Relaxed structures: W3MoB8

One point defect at a time was put into W3MoB8: B vacancy (site 8 of 8); Mo vacancy. The perfect cell has 48 atoms. Its lattice was held, and the atoms relaxed.

W3MoB8 (P3m1), relaxed in PBEsol (VASP):
{"group": "P3m1", "cell": {"a": 3.004, "c": 13.917}, "sites": [["B", "1a", 0, 0, 0.2501], ["B", "1a", 0, 0, 0.7499], ["B", "1b", "1/3", "2/3", 0.0231], ["B", "1b", "1/3", "2/3", 0.25], ["B", "1b", "1/3", "2/3", 0.477], ["B", "1c", "2/3", "1/3", 0.5234], ["B", "1c", "2/3", "1/3", 0.7497], ["B", "1c", "2/3", "1/3", 0.9765], ["Mo", "1b", "1/3", "2/3", 0.6363], ["W", "1b", "1/3", "2/3", 0.8639], ["W", "1c", "2/3", "1/3", 0.1355], ["W", "1c", "2/3", "1/3", 0.3647]]}

A neutral B vacancy (site 8 of 8) in W3MoB8 (P3m1), 48-atom cell, relaxed in PBEsol (VASP):
{"group": "P3m1", "cell": {"a": 6.009, "c": 13.917}, "sites": [["B", "1a", 0, 0, 0.2501], ["B", "1b", "1/3", "2/3", 0.0224], ["B", "1b", "1/3", "2/3", 0.2504], ["B", "1b", "1/3", "2/3", 0.4777], ["B", "1c", "2/3", "1/3", 0.5259], ["B", "1c", "2/3", "1/3", 0.75], ["B", "1c", "2/3", "1/3", 0.9741], ["B", "3d", 0.0023, 0.5012, 0.75], ["B", "3d", 0.1609, 0.3219, 0.7499], ["B", "3d", 0.1661, 0.3321, 0.5244], ["B", "3d", 0.1661, 0.3322, 0.9756], ["B", "3d", 0.3332, 0.1666, 0.0217], ["B", "3d", 0.3333, 0.1667, 0.4785], ["B", "3d", 0.3337, 0.1668, 0.2504], ["B", "3d", 0.5002, 0.0004, 0.2502], ["Mo", "1c", "2/3", "1/3", 0.3639], ["Mo", "3d", 0.1664, 0.3328, 0.3638], ["W", "1b", "1/3", "2/3", 0.6368], ["W", "1b", "1/3", "2/3", 0.8629], ["W", "1c", "2/3", "1/3", 0.1357], ["W", "3d", 0.1664, 0.3328, 0.1359], ["W", "3d", 0.3283, 0.1641, 0.8623], ["W", "3d", 0.3287, 0.1643, 0.6375]]}

A neutral Mo vacancy in W3MoB8 (P3m1), 48-atom cell, relaxed in PBEsol (VASP):
{"group": "P3m1", "cell": {"a": 6.009, "c": 13.917}, "sites": [["B", "1a", 0, 0, 0.5178], ["B", "1a", 0, 0, 0.7512], ["B", "1a", 0, 0, 0.9787], ["B", "1b", "1/3", "2/3", 0.2509], ["B", "1b", "1/3", "2/3", 0.7491], ["B", "1c", "2/3", "1/3", 0.0236], ["B", "1c", "2/3", "1/3", 0.2498], ["B", "1c", "2/3", "1/3", 0.4738], ["B", "3d", 0.0004, 0.5002, 0.7486], ["B", "3d", 0.0008, 0.5004, 0.5203], ["B", "3d", 0.1645, 0.3291, 0.2538], ["B", "3d", 0.1664, 0.3328, 0.4767], ["B", "3d", 0.1669, 0.3338, 0.0246], ["B", "3d", 0.3256, 0.1628, 0.2555], ["B", "3d", 0.333, 0.1665, 0.7496], ["B", "3d", 0.5, 0.0001, 0.9775], ["Mo", "3d", 0.5008, 0.0015, 0.3603], ["W", "1a", 0, 0, 0.1401], ["W", "1c", "2/3", "1/3", 0.6335], ["W", "1c", "2/3", "1/3", 0.8639], ["W", "3d", 0.0035, 0.5018, 0.1366], ["W", "3d", 0.1645, 0.329, 0.6337], ["W", "3d", 0.1672, 0.3343, 0.8642]]}
